Crystal record: BeCd2HgTe4 (Pmm2)

The starting structure is that of CdTe (F-43m), with 1/4 of the Cd replaced by Be and 1/4 of the Cd replaced by Hg in one ordered arrangement.

How was it computed?
We optimised the atoms and lattice with plane-wave PBEsol in VASP, keeping the symmetry. We then ran the hybrid HSE06@PBE (GPAW) on the result. For comparison we relaxed it with the machine-learned potential MACE-MPA-0+D3(BJ).

Computing times, on virtual CPUs of a shared server
Method | k-points | One run
PBEsol (VASP) | 5×3×4 | not given
GLLB-SC (GPAW) | 5×3×4 | 67 s on 2 CPUs
HSE06@PBE (GPAW) | 3×2×2 | 87 s on 2 CPUs
MACE-MPA-0+D3(BJ) | n/a | under 1 s on 1 CPU
One run is the wall time to compute the 8-atom cell from scratch, at fixed geometry with those k-points, plus any analysis of its bands, orbitals and charges, which differs between methods.

Spin-orbit coupling is left out of the properties listed below, though the crystal holds Hg and Te.

Where are the atoms?
data_BeCd2HgTe4
_symmetry_space_group_name_H-M 'Pmm2'
_symmetry_Int_Tables_number 25
_cell_length_a 4.413
_cell_length_b 8.836
_cell_length_c 6.325
_cell_angle_alpha 90
_cell_angle_beta 90
_cell_angle_gamma 90
loop_
_atom_site_label
_atom_site_fract_x
_atom_site_fract_y
_atom_site_fract_z
Be1 0 0 0.0049
Cd1 0.5 0.2293 0.501
Te1 0.5 0 0.8067
Te2 0 0.2246 0.2292
Te3 0.5 0.5 0.7279
Hg1 0 0.5 0.0001

What is known of its stability?
At 0 K, PBEsol finds no imaginary vibration at the zone centre.

What does the calculation predict?
Band gap (eV): PBEsol gives 0.59, HSE06@PBE gives 1.40
Formation energy (eV/atom): PBEsol gives −0.277, MACE-MPA-0+D3(BJ) gives −0.236
Volume per atom (Å³): PBEsol gives 30.82, MACE-MPA-0+D3(BJ) gives 31.51
Bulk modulus (GPa): PBEsol gives 45, MACE-MPA-0+D3(BJ) gives 46
Harmonic-mean electron mass (m_e): PBEsol gives 0.069
Harmonic-mean hole mass (m_e): PBEsol gives 0.15

In PBEsol the gap is direct; the valence edge is mainly Te p; the conduction edge is mainly Te s and Hg s.